Relaxed structures: Li3Bi

The amount of In in Li3Bi was varied, by putting it in place of one Li atom (next to 4 Bi and 4 Li) in cells of 64, 32 and 16 atoms. In each cell the atoms and the lattice relaxed.

In substituting for Li (next to 4 Bi and 4 Li) in Li3Bi (Fm-3m), 2.08% In, spin-polarized, relaxed in PBEsol (GPAW):
{"group": "I-43m", "cell": {"a": 13.448}, "sites": [["Bi", "8c", 0.1322, 0.1322, 0.8678], ["Bi", "24g", 0.1243, 0.1243, 0.3744], ["In", "2a", 0, 0, 0], ["Li", "6b", 0, 0, 0.5], ["Li", "8c", 0.1277, 0.1277, 0.1277], ["Li", "8c", 0.2451, 0.2451, 0.2451], ["Li", "12d", 0, 0.25, 0.5], ["Li", "12e", 0, 0, 0.2494], ["Li", "24g", 0.0005, 0.252, 0.252], ["Li", "24g", 0.1249, 0.1249, 0.6258]]}

In substituting for Li (next to 4 Bi and 4 Li) in Li3Bi (Fm-3m), 4.17% In, relaxed in PBEsol (GPAW):
32
Lattice="-0.0015 6.8445 6.8423 6.6706 -0.0218 6.8626 6.615 6.8093 0.0338" pbc="T T T"
Bi 3.198 3.302 0.136
Li 4.955 5.158 1.647
In 1.461 1.434 2.006
Li 3.31 3.538 3.297
Bi 6.641 3.489 3.398
Bi 3.348 6.814 3.464
Li 6.436 6.57 3.71
Li 8.27 8.549 5.031
Li 5.005 1.832 5.078
Li 4.953 8.633 5.122
Li 1.719 5.117 5.166
Li 8.333 5.056 5.224
Li 4.918 5.015 5.267
Li 3.31 6.987 6.749
Bi 6.641 6.884 6.791
Li 9.971 7.017 6.803
Li 6.758 10.174 6.947
Bi 9.923 10.175 6.946
Li 6.714 3.318 6.951
Li 5.008 5.199 8.443
Li 8.287 5.235 8.551
Li 5.009 8.487 8.638
Li 8.27 12.092 8.572
Li 11.721 8.449 8.675
Li 8.276 8.463 8.661
Li 9.972 10.326 10.105
Bi 6.568 3.656 10.34
Li 6.595 6.695 10.426
Bi 10.18 13.498 10.463
Li 8.289 8.57 11.882
Li 11.515 11.755 12.213
Bi 6.568 6.786 13.466

In substituting for Li (next to 4 Bi and 4 Li) in Li3Bi (Fm-3m), 8.33% In, relaxed in PBEsol (GPAW):
16
Lattice="-6.8033 0.0028 -0.0453 0.0453 0.0028 6.8033 -0.0028 6.9796 0.0028" pbc="T T T"
Bi -3.401 3.666 -0.02
Li -6.699 3.551 0.11
In -5.017 1.505 1.595
Li -1.77 1.717 1.651
Li -5.132 5.456 1.711
Li -1.654 5.258 1.759
Bi -6.748 3.471 3.327
Li -3.531 3.551 3.277
Li -0.128 0.149 3.555
Bi -3.211 6.892 3.588
Li -1.598 5.035 5.025
Li -5.135 5.261 5.036
Li -1.717 1.913 5.144
Li -5.027 1.72 5.152
Li -3.202 6.78 6.628
Bi -0.161 6.892 6.638
